Relaxed structures: RuCoPtNi

The amount of Cu in RuCoPtNi was varied, by putting it in place of one Co atom in cells of 32 and 16 atoms. In each cell the atoms and the lattice relaxed.

Cu substituting for Co in RuCoPtNi (P4mm), 12.5% Cu, spin-polarized, relaxed in PBEsol:
{"group": "I4mm", "cell": {"a": 7.428, "c": 14.304}, "sites": [["Co", "2a", 0, 0, 0.6309], ["Co", "4b", 0, 0.5, 0.1302], ["Co", "8c", 0.247, 0.247, 0.6299], ["Cu", "2a", 0, 0, 0.127], ["Ni", "2a", 0, 0, 0.3706], ["Ni", "2a", 0, 0, 0.8711], ["Ni", "4b", 0, 0.5, 0.3704], ["Ni", "8c", 0.2499, 0.2499, 0.3708], ["Pt", "8d", 0, 0.2499, 0.5007], ["Pt", "8d", 0, 0.2508, 0.0004], ["Ru", "8d", 0, 0.2498, 0.7484], ["Ru", "8d", 0, 0.2521, 0.2495]]}

Cu substituting for Co in RuCoPtNi (P4mm), 25% Cu, spin-polarized, relaxed in PBEsol:
{"group": "I4mm", "cell": {"a": 5.258, "c": 14.309}, "sites": [["Co", "2a", 0, 0, 0.8809], ["Co", "4b", 0, 0.5, 0.3804], ["Cu", "2a", 0, 0, 0.3774], ["Ni", "2a", 0, 0, 0.1205], ["Ni", "2a", 0, 0, 0.62], ["Ni", "4b", 0, 0.5, 0.1208], ["Pt", "8c", 0.2493, 0.2493, 0.75], ["Ru", "8c", 0.2482, 0.2482, 0.9997]]}
